Relaxed structures: Si3N4

In Si3N4, one Si atom in 18 was replaced by Li, Ag or Cd. All runs used one cell of 42 atoms, in which the atoms and the lattice relaxed.

Li substituting for Si in Si3N4 (P63/m), 1 in 18, spin-polarized, relaxed in r2SCAN:
42
Lattice="7.6272 0.0386 0 -3.7802 6.6203 0 0 0 8.7614" pbc="T T T"
N 1.425 6.484 0.603
Si 2.447 1.19 0.729
Si 5.415 1.524 0.709
N 1.025 2.2 0.729
N 3.827 2.231 0.71
Si 3.647 3.952 0.714
N -2.427 4.695 0.709
N 2.39 0.239 2.19
N 6.249 1.912 2.19
Si 0.182 2.619 2.19
N -0.116 4.318 2.19
N 2.91 4.353 2.19
Si -1.632 5.139 2.19
Li 1.382 5.491 2.19
Si 2.447 1.19 3.651
Si 5.415 1.524 3.671
N 1.025 2.2 3.651
N 3.827 2.231 3.671
Si 3.647 3.952 3.667
N -2.427 4.695 3.672
N 1.425 6.484 3.778
N 2.404 0.246 5.118
N 6.27 2.04 5.12
Si 0.221 2.708 5.109
N 0.021 4.439 5.075
N 2.825 4.435 5.12
Si -1.571 5.14 5.116
Si 1.433 5.482 5.111
Si 2.451 1.207 6.571
Si 5.442 1.52 6.571
N 1.044 2.233 6.571
N 3.851 2.231 6.571
Si 3.647 3.959 6.571
N -2.403 4.672 6.571
N 1.464 6.411 6.571
N 2.404 0.246 8.024
N 6.27 2.04 8.022
Si 0.221 2.708 8.033
N 2.825 4.435 8.022
Si -1.571 5.14 8.026
Si 1.433 5.482 8.031
N 0.021 4.439 8.067

Li substituting for Si in Si3N4 (P63/m), 1 in 18, spin-polarized, relaxed in PBEsol (doubtful):
42
Lattice="7.6378 0.0362 0 -3.7875 6.6373 0 0 0 8.7716" pbc="T T T"
N 1.399 6.51 0.608
Si 2.468 1.183 0.73
Si 5.428 1.524 0.708
N 1.039 2.196 0.727
N 3.84 2.241 0.701
Si 3.627 3.97 0.735
N -2.437 4.7 0.709
N 2.399 0.231 2.193
N 6.271 1.914 2.193
Si 0.201 2.65 2.193
N -0.116 4.328 2.193
N 2.881 4.364 2.193
Si -1.621 5.132 2.193
Li 1.366 5.51 2.193
Si 2.468 1.183 3.656
Si 5.428 1.524 3.678
N 1.039 2.196 3.659
N 3.84 2.241 3.684
Si 3.627 3.97 3.65
N -2.437 4.7 3.677
N 1.399 6.51 3.778
N 2.405 0.235 5.126
N 6.282 2.058 5.128
Si 0.232 2.716 5.114
N 0.024 4.449 5.098
N 2.818 4.443 5.125
Si -1.579 5.139 5.121
Si 1.433 5.508 5.108
Si 2.456 1.196 6.579
Si 5.457 1.531 6.579
N 1.054 2.235 6.579
N 3.855 2.233 6.579
Si 3.64 3.967 6.579
N -2.414 4.675 6.579
N 1.469 6.435 6.579
N 2.405 0.235 8.032
N 6.282 2.058 8.029
Si 0.232 2.716 8.043
N 2.818 4.443 8.032
Si -1.579 5.139 8.037
Si 1.433 5.508 8.05
N 0.024 4.449 8.059

Ag substituting for Si in Si3N4 (P63/m), 1 in 18, spin-polarized, relaxed in r2SCAN:
42
Lattice="7.6236 0.0229 0 -3.792 6.6697 0 0 0 8.8169" pbc="T T T"
N 1.536 6.599 0.481
Si 2.44 1.177 0.72
Si 5.429 1.584 0.685
N 1.015 2.186 0.731
N 3.822 2.226 0.711
Si 3.614 3.944 0.701
N -2.468 4.732 0.7
N 2.408 0.21 2.204
N 6.226 1.927 2.204
Si 0.188 2.589 2.204
N -0.252 4.254 2.204
N 2.878 4.276 2.204
Si -1.719 5.16 2.204
Ag 1.248 5.557 2.204
Si 2.44 1.177 3.688
Si 5.429 1.584 3.724
N 1.015 2.186 3.678
N 3.822 2.226 3.698
Si 3.614 3.944 3.708
N -2.468 4.732 3.708
N 1.536 6.599 3.927
Si 0.235 2.755 5.148
N 0.034 4.488 5.13
N 2.394 0.229 5.153
N 6.256 2.121 5.167
N 2.801 4.412 5.166
Si -1.574 5.164 5.154
Si 1.452 5.511 5.187
Si 2.439 1.191 6.613
Si 5.449 1.553 6.613
N 1.042 2.239 6.613
N 3.844 2.214 6.613
Si 3.641 3.942 6.613
N -2.415 4.699 6.613
N 1.512 6.478 6.613
Si 1.452 5.511 8.038
N 2.394 0.229 8.073
N 6.256 2.121 8.059
Si 0.235 2.755 8.077
N 2.801 4.412 8.059
N 0.034 4.488 8.096
Si -1.574 5.164 8.071

Ag substituting for Si in Si3N4 (P63/m), 1 in 18, spin-polarized, relaxed in PBEsol:
42
Lattice="7.6398 0.0205 0 -3.8023 6.687 0 0 0 8.8267" pbc="T T T"
N 1.526 6.622 0.489
Si 2.449 1.168 0.722
Si 5.443 1.597 0.687
N 1.027 2.19 0.73
N 3.828 2.229 0.71
Si 3.609 3.95 0.704
N -2.479 4.733 0.702
N 2.408 0.202 2.207
N 6.246 1.941 2.207
Si 0.2 2.609 2.207
N -0.236 4.274 2.207
N 2.87 4.296 2.207
Si -1.716 5.159 2.207
Ag 1.262 5.578 2.207
Si 2.449 1.168 3.692
Si 5.443 1.597 3.726
N 1.027 2.19 3.683
N 3.828 2.229 3.703
Si 3.609 3.95 3.709
N -2.479 4.733 3.712
N 1.526 6.622 3.924
N 0.032 4.498 5.137
N 2.4 0.217 5.158
N 6.274 2.134 5.173
Si 0.247 2.765 5.153
N 2.794 4.422 5.171
Si -1.583 5.163 5.16
Si 1.445 5.532 5.19
Si 2.449 1.183 6.62
Si 5.464 1.563 6.62
N 1.053 2.241 6.62
N 3.85 2.217 6.62
Si 3.635 3.948 6.62
N -2.43 4.703 6.62
N 1.51 6.502 6.62
N 2.4 0.217 8.082
N 6.274 2.134 8.067
Si 0.247 2.765 8.087
N 2.794 4.422 8.069
N 0.032 4.498 8.103
Si -1.583 5.163 8.08
Si 1.445 5.532 8.051

Cd substituting for Si in Si3N4 (P63/m), 1 in 18, spin-polarized, relaxed in r2SCAN:
42
Lattice="7.6329 0.0447 0 -3.7774 6.688 0 0 0 8.8353" pbc="T T T"
N 1.494 6.631 0.456
Si 2.44 1.195 0.724
Si 5.442 1.57 0.673
N 1.014 2.217 0.738
N 3.833 2.237 0.694
Si 3.667 3.955 0.684
N -2.446 4.757 0.69
N 2.387 0.227 2.209
N 6.226 1.882 2.209
Si 0.149 2.576 2.209
N -0.269 4.252 2.209
N 2.995 4.263 2.209
Si -1.716 5.187 2.209
Cd 1.343 5.594 2.209
Si 2.44 1.195 3.693
Si 5.442 1.57 3.745
N 1.014 2.217 3.68
N 3.833 2.237 3.724
Si 3.667 3.955 3.734
N -2.446 4.757 3.728
N 1.494 6.631 3.961
N 0.047 4.515 5.126
N 2.379 0.254 5.168
N 6.273 2.147 5.18
Si 0.232 2.774 5.158
N 2.829 4.443 5.175
Si -1.561 5.206 5.171
Si 1.474 5.55 5.2
Si 2.443 1.222 6.627
Si 5.469 1.566 6.627
N 3.86 2.239 6.627
N 1.05 2.278 6.627
Si 3.664 3.975 6.627
N -2.399 4.724 6.627
N 1.535 6.504 6.627
N 2.379 0.254 8.085
N 6.273 2.147 8.073
Si 0.232 2.774 8.095
N 2.829 4.443 8.078
N 0.047 4.515 8.127
Si -1.561 5.206 8.082
Si 1.474 5.55 8.053

Cd substituting for Si in Si3N4 (P63/m), 1 in 18, spin-polarized, relaxed in PBEsol:
42
Lattice="7.6599 0.0263 0 -3.807 6.7032 0 0 0 8.8398" pbc="T T T"
N 1.451 6.648 0.463
Si 2.45 1.177 0.729
Si 5.45 1.582 0.676
N 1.023 2.206 0.735
N 3.838 2.232 0.687
Si 3.653 3.958 0.704
N -2.465 4.747 0.688
N 2.393 0.209 2.21
N 6.252 1.883 2.21
Si 0.162 2.613 2.21
N -0.262 4.262 2.21
N 2.978 4.289 2.21
Si -1.707 5.166 2.21
Cd 1.343 5.591 2.21
Si 2.45 1.177 3.691
Si 5.45 1.582 3.744
N 1.023 2.206 3.685
N 3.838 2.232 3.733
Si 3.653 3.958 3.716
N -2.465 4.747 3.732
N 1.451 6.648 3.957
N 2.393 0.232 5.17
N 6.296 2.143 5.182
Si 0.244 2.772 5.157
N 0.04 4.514 5.151
N 2.819 4.452 5.175
Si -1.58 5.192 5.17
Si 1.458 5.557 5.203
Si 2.454 1.201 6.63
Si 5.484 1.57 6.63
N 3.865 2.236 6.63
N 1.059 2.265 6.63
Si 3.656 3.975 6.63
N -2.423 4.719 6.63
N 1.52 6.521 6.63
N 2.393 0.232 8.089
N 6.296 2.143 8.078
Si 0.244 2.772 8.103
N 0.04 4.514 8.109
N 2.819 4.452 8.084
Si -1.58 5.192 8.089
Si 1.458 5.557 8.057
